Relaxed structures: Fe3Ge

The amount of Sn in Fe3Ge was varied, by putting it in place of one Fe atom in cells of 32, 16 and 8 atoms. In each cell the atoms and the lattice relaxed.

Fe3Ge (Pm-3m), spin-polarized, relaxed in AM05 (VASP):
{"group": "Pm-3m", "cell": {"a": 3.581}, "sites": [["Fe", "3c", 0, 0.5, 0.5], ["Ge", "1a", 0, 0, 0]]}

Sn substituting for Fe in Fe3Ge (Pm-3m), 4.17% Sn, spin-polarized, relaxed in PBEsol (our DFT code):
{"group": "P4/mmm", "cell": {"a": 7.325, "c": 6.997}, "sites": [["Fe", "1b", 0, 0, 0.5], ["Fe", "1c", 0.5, 0.5, 0], ["Fe", "1d", 0.5, 0.5, 0.5], ["Fe", "2e", 0, 0.5, 0.5], ["Fe", "2f", 0, 0.5, 0], ["Fe", "8s", 0, 0.2592, 0.2514], ["Fe", "8t", 0.2508, 0.5, 0.2566], ["Ge", "4j", 0.266, 0.266, 0], ["Ge", "4k", 0.2478, 0.2478, 0.5], ["Sn", "1a", 0, 0, 0]]}

Sn substituting for Fe in Fe3Ge (Pm-3m), 4.17% Sn, spin-polarized, relaxed in r2SCAN (our DFT code) (doubtful):
{"group": "P4/mmm", "cell": {"a": 7.43, "c": 7.345}, "sites": [["Fe", "1b", 0, 0, 0.5], ["Fe", "1c", 0.5, 0.5, 0], ["Fe", "1d", 0.5, 0.5, 0.5], ["Fe", "2e", 0, 0.5, 0.5], ["Fe", "2f", 0, 0.5, 0], ["Fe", "8s", 0, 0.2603, 0.2538], ["Fe", "8t", 0.2532, 0.5, 0.2533], ["Ge", "4j", 0.2631, 0.2631, 0], ["Ge", "4k", 0.2504, 0.2504, 0.5], ["Sn", "1a", 0, 0, 0]]}

Sn substituting for Fe in Fe3Ge (Pm-3m), 8.33% Sn, spin-polarized, relaxed in PBEsol (our DFT code):
{"group": "I4/mmm", "cell": {"a": 7.837, "c": 6.173}, "sites": [["Fe", "2b", 0, 0, 0.5], ["Fe", "4c", 0, 0.5, 0], ["Fe", "16n", 0, 0.2578, 0.2492], ["Ge", "8h", 0.2391, 0.2391, 0.5], ["Sn", "2a", 0, 0, 0]]}

Sn substituting for Fe in Fe3Ge (Pm-3m), 16.7% Sn, spin-polarized, relaxed in PBEsol (our DFT code):
{"group": "I4/mmm", "cell": {"a": 5.796, "c": 5.747}, "sites": [["Fe", "2a", 0, 0, 0], ["Fe", "8f", 0.25, 0.25, 0.25], ["Ge", "4c", 0, 0.5, 0], ["Sn", "2b", 0, 0, 0.5]]}

Sn substituting for Fe in Fe3Ge (Pm-3m), 16.7% Sn, spin-polarized, relaxed in AM05 (VASP):
{"group": "I4/mmm", "cell": {"a": 5.791, "c": 5.742}, "sites": [["Fe", "2a", 0, 0, 0], ["Fe", "8f", 0.25, 0.25, 0.25], ["Ge", "4c", 0, 0.5, 0], ["Sn", "2b", 0, 0, 0.5]]}

Sn substituting for Fe in Fe3Ge (Pm-3m), 16.7% Sn, spin-polarized, relaxed in r2SCAN (our DFT code) (doubtful):
{"group": "I4/mmm", "cell": {"a": 6.266, "c": 5.522}, "sites": [["Fe", "2a", 0, 0, 0], ["Fe", "8f", 0.25, 0.25, 0.25], ["Ge", "4c", 0, 0.5, 0], ["Sn", "2b", 0, 0, 0.5]]}
